Computed properties of Sc2InY2N5 (Immm)

Sc2InY2N5 was derived from Sc2InAl2N5 (Immm; itself made from ScN by substitution) by replacing Al by Y.

How was it computed?
r2SCAN: meta-GGA DFT (VASP), gave the structure
PBEsol: plane-wave DFT (VASP), relaxed for itself
PET-MAD-S 1.6: machine-learned potential, relaxed for itself

Computing times, on virtual CPUs of a shared server
Method | k-points | One run
r2SCAN (VASP) | 8×8×8 | not given
r2SCAN (GPAW) | 8×8×8 | 77 min on 8 CPUs
PBEsol (VASP) | 8×8×8 | not given
r2SCAN+rVV10 (VASP) | 8×8×8 | not given
PET-MAD-S 1.6 | n/a | under 1 s on 1 CPU
One run is the wall time to compute the 10-atom cell from scratch, at fixed geometry with those k-points, plus any analysis of its bands, orbitals and charges, which differs between methods.

Where are the atoms?
The crystal is orthorhombic (Immm). Its primitive cell in POSCAR format:
Sc2InY2N5
1.0
-3.3273 0 0
0 0 -4.7109
1.6637 -8.3218 2.3555
N Y Sc In
5 2 2 1
Direct
0.8945 0.3945 0.789
0.2942 0.7942 0.5884
0.7058 0.2058 0.4116
0.1055 0.6055 0.211
0.5 0 0
0.898 0.898 0.7961
0.102 0.102 0.2039
0.2978 0.2978 0.5957
0.7022 0.7022 0.4043
0.5 0.5 0

What does the calculation predict?
Property | Method and value
Band gap (eV) | r2SCAN gives 1.02, PBEsol gives 0.49
Formation energy (eV/atom) | r2SCAN gives −1.631, PBEsol gives −1.507, PET-MAD-S 1.6 gives −1.636
Volume per atom (Å³) | r2SCAN gives 13.04, PBEsol gives 12.77, PET-MAD-S 1.6 gives 12.97
Bulk modulus (GPa) | PET-MAD-S 1.6 gives 170
Harmonic-mean electron mass (m_e) | r2SCAN gives 0.345, PBEsol gives 0.290
Harmonic-mean hole mass (m_e) | r2SCAN gives 0.44, PBEsol gives 0.43

In r2SCAN the gap is indirect; the valence edge is mainly N p; the conduction edge is mainly Y d and Sc d.

What is known of its stability?
At 0 K, PET-MAD-S 1.6 finds no imaginary vibration in a supercell of 80 atoms.